Magnetic moments of Mg6Ni16As7 (Fm-3m)

The starting structure is Materials Project mp-21587.

Method
VASP relaxed the atoms and the lattice in PBE, with PBE PAW potentials (Mg, Ni_pv, As), a 520 eV cutoff, Gaussian smearing of 0.1 eV and 4×4×4 k-points along the computed cell's own vectors. The spins are collinear and spin–orbit coupling is left out, so no moment has an orbital part. An atom's moment is the part within a sphere round it, so the atoms' moments needn't add up to the cell's.

Computing times, on virtual CPUs of a shared Intel Xeon server
Method | k-points | Work | Runs | Total CPU time
PBE (VASP) | 4×4×4 | 1 cell of 29 atoms, relaxed | 2 | 64 min
A total includes any relaxation, mostly from another method's geometry, and further runs for band edges, spin states, other properties or references, whose cells and meshes can differ.

The PBE formation energy is against the pure elements, each relaxed by the same method, and has no fitted corrections. In a test on known compounds, such values lay typically 0.05 eV per atom from measured enthalpies, and over 0.18 in one case of ten. It doesn't show whether the crystal is stable against other compounds.

Structure
The crystal is cubic, Fm-3m (No. 225), with a = 11.529 Å. These and the sites are of the conventional cell, and the computed one has 29 atoms.

Element | Site | Position | Spin moment in PBE (μB)
Mg | 24e | 0, 0, 0.2996 | 0.00
Ni | 32f | 0.1670, 0.1670, 0.3330 | 0.00
Ni | 32f | 0.1181, 0.1181, 0.1181 | 0.00
As | 4a | 0, 0, 0 | 0.00
As | 24d | 0, 1/4, 1/4 | 0.00

Results
Net spin moment of the 29-atom cell: PBE gives 0.00 μB
Formation energy: PBE gives −0.355 eV/atom
Volume: PBE gives 13.21 Å³ per atom

In PBE the state given has no atom with a moment of 0.1 μB or more, and no gap or one of under 0.1 eV. Its spins started with sizes of 1.5 μB on Ni. The crystal was relaxed from a start with parallel spins. No antiparallel start was tried, and one might keep its moments. The relaxation kept the symmetry of the atoms and their starting spins. Any distortions of under 0.02 Å were then averaged out.

Experiment
The measured lattice constant a is 11.479 Å (Keimes et al., 1995), while PBE gives 11.529 Å.